Trigonal Na4AsF from first principles

The starting structure is that of Na2O (Fm-3m), with O replaced by equal parts of As and F in one ordered arrangement.

VASP relaxed the cell in PBEsol, with PBE PAW potentials (F, Na_pv, As), a 520 eV cutoff, Gaussian smearing of 0.1 eV. That geometry also served for rSCAN (VASP). A copy was also relaxed with the machine-learned potential PET-MAD-S 1.6.

Computing times, on virtual CPUs of a shared server
Method | k-points | One run
PBEsol (VASP) | 9×9×9 | 3.3 min on 4 CPUs
rSCAN (VASP) | 9×9×9 | 31 min on 4 CPUs
PET-MAD-S 1.6 | n/a | under 1 s on 1 CPU
One run is the wall time to compute the 6-atom cell from scratch, at fixed geometry with those k-points, plus any analysis of its bands, orbitals and charges, which differs between methods.

A machine-learned potential finds that this structure, once disturbed, distorts and gains at least 133 meV per atom.

Trigonal, R-3m (No. 166, hexagonal axes), with a = 5.000 Å, c = 16.855 Å
F 3a (0, 0, 0)
Na 6c (0, 0, 0.3144), 6c (0, 0, 0.1259)
As 3b (0, 0, 1/2)

Property | PBEsol | PET-MAD-S 1.6 | rSCAN
Band gap (eV) | 0.00 | n/a | 0.50
Formation energy (eV/atom) | −1.000 | −1.183 | n/a
Volume per atom (Å³) | 20.27 | 20.30 | n/a

It has no band gap in PBEsol.

At 0 K, PET-MAD-S 1.6 finds it unstable, with imaginary vibration at the zone centre (down to 135i cm⁻¹).